Relaxed structures: Pd8AuZn2

Films of Pd8AuZn2 with (001) faces were cut to different thicknesses. Each has the bulk's composition, and bare surfaces. Indices refer to the conventional cell of the ordered crystal (C2/m). The in-plane lattice was held at the bulk's, and all atoms relaxed.

The (001) surface of Pd8AuZn2 (C2/m), 5.9 Å film, relaxed in r2SCAN:
11
Lattice="3.9557 0 0 -1.9779 6.9122 0 0 0 18.5007" pbc="T T F"
Pd 1.978 4.46 6.625
Zn 1.978 1.925 7.358
Pd 0 6.149 7.517
Pd 0 3.404 8.15
Pd 0 0.756 8.562
Au 1.978 5.029 9.25
Pd 1.978 2.389 9.939
Pd 0 6.654 10.351
Pd 0 3.909 10.983
Zn 0 1.22 11.143
Pd 1.978 5.598 11.876

The (001) surface of Pd8AuZn2 (C2/m), 5.9 Å film, relaxed in PBEsol:
11
Lattice="3.91 0 0 -1.955 6.8886 0 0 0 18.5007" pbc="T T F"
Pd 1.955 4.45 6.643
Zn 1.955 1.906 7.346
Pd 0 6.111 7.548
Pd 0 3.391 8.159
Pd 0 0.754 8.581
Au 1.955 5.012 9.25
Pd 1.955 2.381 9.92
Pd 0 6.633 10.342
Pd 0 3.913 10.953
Zn 0 1.229 11.154
Pd 1.955 5.574 11.858

The (001) surface of Pd8AuZn2 (C2/m), 17.8 Å film, relaxed in r2SCAN:
33
Lattice="3.9557 0 0 -1.9779 6.9122 0 0 0 30.344" pbc="T T F"
Pd 1.978 4.571 6.578
Zn 1.978 1.97 7.198
Pd 0 6.239 7.528
Pd 0 3.469 8.028
Pd 0 0.831 8.545
Au 1.978 5.105 9.245
Pd 1.978 2.399 9.716
Pd 0 6.716 10.394
Pd 0 3.917 10.87
Zn 0 1.298 11.249
Pd 1.978 5.587 11.995
Pd 1.978 2.675 12.402
Zn 1.978 0.029 13.041
Pd 0 4.336 13.558
Pd 0 1.518 13.923
Pd 1.978 5.828 14.697
Au 1.978 3.146 15.172
Pd 1.978 0.464 15.647
Pd 0 4.773 16.421
Pd 0 1.955 16.787
Zn 1.978 6.263 17.303
Pd 1.978 3.617 17.942
Pd 1.978 0.704 18.349
Zn 0 4.994 19.095
Pd 0 2.375 19.475
Pd 1.978 6.488 19.95
Pd 1.978 3.893 20.628
Au 1.978 1.187 21.099
Pd 0 5.461 21.799
Pd 0 2.823 22.316
Pd 0 0.053 22.816
Zn 1.978 4.321 23.146
Pd 1.978 1.721 23.766

The (001) surface of Pd8AuZn2 (C2/m), 17.8 Å film, relaxed in PBEsol:
33
Lattice="3.91 0 0 -1.955 6.8886 0 0 0 30.344" pbc="T T F"
Pd 1.955 4.527 6.644
Zn 1.955 1.923 7.245
Pd 0 6.164 7.602
Pd 0 3.427 8.093
Pd 0 0.795 8.605
Au 1.955 5.054 9.29
Pd 1.955 2.361 9.762
Pd 0 6.659 10.418
Pd 0 3.884 10.9
Zn 0 1.268 11.291
Pd 1.955 5.531 12.012
Pd 1.955 2.667 12.43
Zn 1.955 0.025 13.056
Pd 0 4.307 13.566
Pd 0 1.52 13.954
Pd 1.955 5.807 14.691
Au 1.955 3.135 15.172
Pd 1.955 0.463 15.653
Pd 0 4.75 16.39
Pd 0 1.963 16.778
Zn 1.955 6.245 17.288
Pd 1.955 3.604 17.914
Pd 1.955 0.739 18.332
Zn 0 5.002 19.053
Pd 0 2.387 19.444
Pd 1.955 6.5 19.926
Pd 1.955 3.909 20.582
Au 1.955 1.217 21.054
Pd 0 5.475 21.74
Pd 0 2.843 22.251
Pd 0 0.106 22.742
Zn 1.955 4.347 23.099
Pd 1.955 1.743 23.7
